Relaxed structures: Fe4Co2PtNi

Biaxial strain was applied to Fe4Co2PtNi in the (001) plane. Positive strain is tensile. Indices refer to the conventional cell of the ordered crystal (C2/m). The atoms and the rest of the lattice relaxed, so that the only stress is the imposed one.

Fe4Co2PtNi (C2/m), -2% biaxial strain in the (001) plane, spin-polarized, relaxed in PBE (VASP):
{"group": "C2/m", "cell": {"a": 8.746, "b": 5.031, "c": 4.498, "beta": 108.46}, "sites": [["Co", "4i", 0.2472, 0.5, 0.4923], ["Fe", "4e", 0.25, 0.25, 0], ["Fe", "4h", 0, 0.256, 0.5], ["Ni", "2b", 0, 0.5, 0], ["Pt", "2a", 0, 0, 0]]}

Fe4Co2PtNi (C2/m), -1% biaxial strain in the (001) plane, spin-polarized, relaxed in PBE (VASP):
{"group": "C2/m", "cell": {"a": 8.835, "b": 5.083, "c": 4.473, "beta": 108.68}, "sites": [["Co", "4i", 0.2471, 0.5, 0.4924], ["Fe", "4e", 0.25, 0.25, 0], ["Fe", "4h", 0, 0.2567, 0.5], ["Ni", "2b", 0, 0.5, 0], ["Pt", "2a", 0, 0, 0]]}

Fe4Co2PtNi (C2/m), +1% biaxial strain in the (001) plane, spin-polarized, relaxed in PBE (VASP):
{"group": "C2/m", "cell": {"a": 9.014, "b": 5.185, "c": 4.424, "beta": 109.14}, "sites": [["Co", "4i", 0.2467, 0.5, 0.4927], ["Fe", "4e", 0.25, 0.25, 0], ["Fe", "4h", 0, 0.2582, 0.5], ["Ni", "2b", 0, 0.5, 0], ["Pt", "2a", 0, 0, 0]]}

Fe4Co2PtNi (C2/m), +2% biaxial strain in the (001) plane, spin-polarized, relaxed in PBE (VASP):
{"group": "C2/m", "cell": {"a": 9.103, "b": 5.237, "c": 4.397, "beta": 109.34}, "sites": [["Co", "4i", 0.2464, 0.5, 0.4928], ["Fe", "4e", 0.25, 0.25, 0], ["Fe", "4h", 0, 0.259, 0.5], ["Ni", "2b", 0, 0.5, 0], ["Pt", "2a", 0, 0, 0]]}

Fe4Co2PtNi (C2/m), +2% biaxial strain in the (001) plane, other dimensions held, spin-polarized, relaxed in PBE (VASP):
{"group": "C2/m", "cell": {"a": 9.103, "b": 5.237, "c": 4.458, "beta": 109.26}, "sites": [["Co", "4i", 0.2467, 0.5, 0.4932], ["Fe", "4e", 0.25, 0.25, 0], ["Fe", "4h", 0, 0.2582, 0.5], ["Ni", "2b", 0, 0.5, 0], ["Pt", "2a", 0, 0, 0]]}
